Relaxed structures: CaCdI4

Sheets with different numbers of (100) layers were taken from layered CaCdI4, stacked as in the bulk. Indices refer to the conventional cell of the ordered crystal (C2/m). On the hexagonal axes of the simpler crystal in which Ca and Cd aren't told apart, (100) is of the type {0001}. Each sheet stands free in vacuum, and its atoms and in-plane lattice relaxed.

CaCdI4 (C2/m), relaxed in HSE06+D3 (VASP):
{"group": "C2/m", "cell": {"a": 16.172, "b": 4.384, "c": 7.618, "beta": 118.1}, "sites": [["Ca", "2a", 0, 0, 0], ["Cd", "2d", 0, 0.5, 0.5], ["I", "4i", 0.1207, 0, 0.7762], ["I", "4i", 0.123, 0.5, 0.3004]]}

CaCdI4 (C2/m), relaxed in rVV10 (our DFT code):
{"group": "C2/m", "cell": {"a": 15.707, "b": 4.394, "c": 7.598, "beta": 118.76}, "sites": [["Ca", "2a", 0, 0, 0], ["Cd", "2d", 0, 0.5, 0.5], ["I", "4i", 0.129, 0, 0.4705], ["I", "4i", 0.1299, 0.5, 0.9556]]}

CaCdI4 (C2/m), relaxed in r2SCAN+D3(BJ)+SOC (our DFT code):
{"group": "C2/m", "cell": {"a": 15.888, "b": 4.358, "c": 7.563, "beta": 118.38}, "sites": [["Ca", "2a", 0, 0, 0], ["Cd", "2d", 0, 0.5, 0.5], ["I", "4i", 0.1244, 0, 0.4681], ["I", "4i", 0.1263, 0.5, 0.9497]]}

A sheet of CaCdI4 (C2/m), 1 layer, relaxed in HSE06+D3 (VASP):
6
Lattice="7.6184 0 0 0 4.38 0 0 0 16.5777" pbc="T T F"
I 1.347 2.19 6.516
I 4.992 0 6.567
Ca 0 0 8.289
Cd 3.809 2.19 8.289
I 2.626 0 10.011
I 6.271 2.19 10.061

A sheet of CaCdI4 (C2/m), 1 layer, relaxed in rVV10 (our DFT code):
6
Lattice="7.5942 0 0 0 4.3818 0 0 0 16.5777" pbc="T T F"
I 4.991 0 6.522
I 1.313 2.191 6.477
Ca 0 0 8.289
Cd 3.797 2.191 8.289
I 2.603 0 10.056
I 6.281 2.191 10.101

A sheet of CaCdI4 (C2/m), 1 layer, relaxed in r2SCAN+D3(BJ) (our DFT code):
6
Lattice="7.5742 0 0 0 4.3562 0 0 0 16.5777" pbc="T T F"
I 1.334 2.178 6.508
I 4.967 0 6.558
Ca 0 0 8.289
Cd 3.787 2.178 8.289
I 2.607 0 10.02
I 6.241 2.178 10.07

A sheet of CaCdI4 (C2/m), 1 layer, relaxed in r2SCAN+D3(BJ)+SOC (our DFT code):
6
Lattice="7.5756 0 0 0 4.3581 0 0 0 16.5777" pbc="T T F"
I 1.332 2.179 6.506
I 4.967 0 6.557
Ca 0 0 8.289
Cd 3.788 2.179 8.289
I 2.608 0 10.021
I 6.243 2.179 10.072

A sheet of CaCdI4 (C2/m), 2 layers, relaxed in HSE06+D3 (VASP):
12
Lattice="7.6251 0 0 0 4.3854 0 0 0 23.4625" pbc="T T F"
I 1.355 2.193 6.422
I 4.994 0 6.474
Ca 0.002 0 8.184
Cd 3.814 2.193 8.196
I 2.624 0 9.911
I 6.276 2.193 9.942
I 5.181 0 13.52
I 1.208 2.193 13.551
Cd 0.019 0 15.267
Ca 3.831 2.193 15.278
I 2.477 0 17.041
I 6.464 2.193 16.989

A sheet of CaCdI4 (C2/m), 2 layers, relaxed in rVV10 (our DFT code):
12
Lattice="7.594 0 0 0 4.3864 0 0 0 23.4625" pbc="T T F"
I 4.983 0 6.513
I 1.321 2.193 6.462
Ca 0.002 0 8.263
Cd 3.795 2.193 8.287
I 2.591 0 10.058
I 6.285 2.193 10.068
I 5.126 0 13.395
I 1.226 2.193 13.404
Cd 0.022 0 15.175
Ca 3.815 2.193 15.2
I 6.428 2.193 16.949
I 2.497 0 17

A sheet of CaCdI4 (C2/m), 2 layers, relaxed in r2SCAN+D3(BJ) (our DFT code):
12
Lattice="7.5672 0 0 0 4.3571 0 0 0 23.4625" pbc="T T F"
I 4.957 0 6.508
I 1.336 2.179 6.456
Ca 0.001 0 8.231
Cd 3.781 2.179 8.242
I 2.599 0 9.976
I 6.235 2.179 10
I 5.136 0 13.462
I 1.205 2.179 13.487
Cd 0.022 0 15.22
Ca 3.803 2.179 15.232
I 2.468 0 17.006
I 6.414 2.179 16.954

A sheet of CaCdI4 (C2/m), 2 layers, relaxed in r2SCAN+D3(BJ)+SOC (our DFT code):
12
Lattice="7.5677 0 0 0 4.3578 0 0 0 23.4625" pbc="T T F"
I 1.336 2.179 6.442
I 4.96 0 6.495
Ca 0.003 0 8.22
Cd 3.784 2.179 8.231
I 2.601 0 9.967
I 6.239 2.179 9.993
I 5.132 0 13.469
I 1.202 2.179 13.496
Cd 0.02 0 15.231
Ca 3.8 2.179 15.242
I 2.468 0 17.02
I 6.411 2.179 16.967
